Relaxed structures: NiN2O6

In NiN2O6, one N atom in 8 was replaced by Si or P. All runs used one cell of 36 atoms, in which the atoms and the lattice relaxed.

NiN2O6 (Pa-3), spin-polarized, relaxed in r2SCAN (VASP):
{"group": "Pa-3", "cell": {"a": 7.384}, "sites": [["N", "8c", 0.1789, 0.6789, 0.8211], ["Ni", "4a", 0, 0, 0], ["O", "24d", 0.0572, 0.7022, 0.3174]]}

Si substituting for N in NiN2O6 (Pa-3), 1 in 8, spin-polarized, relaxed in PBE (VASP):
{"group": "R3", "cell": {"a": 10.769, "c": 12.974}, "sites": [["N", "3a", 0, 0, 0.6775], ["N", "9b", 0.0453, 0.5971, 0.7726], ["N", "9b", 0.1264, 0.3836, 0.5628], ["Ni", "3a", 0, 0, 0.9998], ["Ni", "9b", 0.1648, 0.3432, 0.3332], ["O", "9b", 0.0063, 0.6385, 0.6939], ["O", "9b", 0.0131, 0.1521, 0.3177], ["O", "9b", 0.0265, 0.441, 0.149], ["O", "9b", 0.0587, 0.3384, 0.6464], ["O", "9b", 0.0655, 0.8972, 0.1063], ["O", "9b", 0.1162, 0.7463, 0.1839], ["O", "9b", 0.1189, 0.1162, 0.6779], ["O", "9b", 0.1622, 0.0693, 0.8922], ["Si", "3a", 0, 0, 0.3146]]}

P substituting for N in NiN2O6 (Pa-3), 1 in 8, spin-polarized, relaxed in PBE (VASP):
{"group": "R3", "cell": {"a": 10.823, "c": 12.922}, "sites": [["N", "3a", 0, 0, 0.6771], ["N", "9b", 0.0462, 0.5985, 0.7721], ["N", "9b", 0.1236, 0.3844, 0.5626], ["Ni", "3a", 0, 0, 0.001], ["Ni", "9b", 0.1681, 0.3458, 0.3333], ["O", "9b", 0.0011, 0.8836, 0.6773], ["O", "9b", 0.0089, 0.6404, 0.6927], ["O", "9b", 0.0116, 0.1427, 0.3194], ["O", "9b", 0.0264, 0.4427, 0.149], ["O", "9b", 0.0521, 0.3407, 0.6453], ["O", "9b", 0.0621, 0.8952, 0.1078], ["O", "9b", 0.1174, 0.7467, 0.1823], ["O", "9b", 0.1618, 0.0653, 0.8929], ["P", "3a", 0, 0, 0.3176]]}

P substituting for N in NiN2O6 (Pa-3), 1 in 8, spin-polarized, relaxed in r2SCAN (VASP):
{"group": "R3", "cell": {"a": 10.662, "c": 12.673}, "sites": [["N", "3a", 0, 0, 0.6789], ["N", "9b", 0.0444, 0.5965, 0.7708], ["N", "9b", 0.1246, 0.3827, 0.564], ["Ni", "3a", 0, 0, 0.0005], ["Ni", "9b", 0.1673, 0.3453, 0.3335], ["O", "9b", 0.0021, 0.8832, 0.6791], ["O", "9b", 0.0067, 0.638, 0.69], ["O", "9b", 0.0089, 0.142, 0.3176], ["O", "9b", 0.0305, 0.4469, 0.1504], ["O", "9b", 0.0537, 0.3403, 0.6483], ["O", "9b", 0.0613, 0.8948, 0.1075], ["O", "9b", 0.1216, 0.7477, 0.1813], ["O", "9b", 0.1622, 0.0668, 0.8925], ["P", "3a", 0, 0, 0.3158]]}
